Relaxed structures: WMo2Se2Te4

In WMo2Se2Te4, every W atom was replaced by Ti, Re or Pt. Each began in the structure of WMo2Se2Te4, and the atoms and the lattice relaxed within its symmetry.

WMo2Se2Te4 (P-6m2), relaxed in r2SCAN+rVV10 (VASP):
{"group": "P-6m2", "cell": {"a": 3.456, "c": 21.543}, "sites": [["Mo", "2h", "1/3", "2/3", 0.3168], ["Se", "2h", "1/3", "2/3", 0.0751], ["Te", "2g", 0, 0, 0.2318], ["Te", "2g", 0, 0, 0.4018], ["W", "1a", 0, 0, 0]]}

WMo2Se2Te4 (P-6m2), relaxed in rev-vdW-DF2 (VASP):
{"group": "P-6m2", "cell": {"a": 3.449, "c": 21.385}, "sites": [["Mo", "2h", "1/3", "2/3", 0.3165], ["Se", "2h", "1/3", "2/3", 0.0765], ["Te", "2g", 0, 0, 0.2301], ["Te", "2g", 0, 0, 0.4029], ["W", "1a", 0, 0, 0]]}

TiMo2Se2Te4 (P-6m2), relaxed in rev-vdW-DF2 (VASP):
{"group": "P-6m2", "cell": {"a": 3.519, "c": 20.886}, "sites": [["Mo", "2h", "1/3", "2/3", 0.3134], ["Se", "2h", "1/3", "2/3", 0.0765], ["Te", "2g", 0, 0, 0.2263], ["Te", "2g", 0, 0, 0.4006], ["Ti", "1a", 0, 0, 0]]}

PtMo2Se2Te4 (P-6m2), relaxed in rev-vdW-DF2 (VASP):
{"group": "P-6m2", "cell": {"a": 3.548, "c": 20.542}, "sites": [["Mo", "2h", "1/3", "2/3", 0.311], ["Pt", "1a", 0, 0, 0], ["Se", "2h", "1/3", "2/3", 0.0749], ["Te", "2g", 0, 0, 0.2229], ["Te", "2g", 0, 0, 0.3991]]}
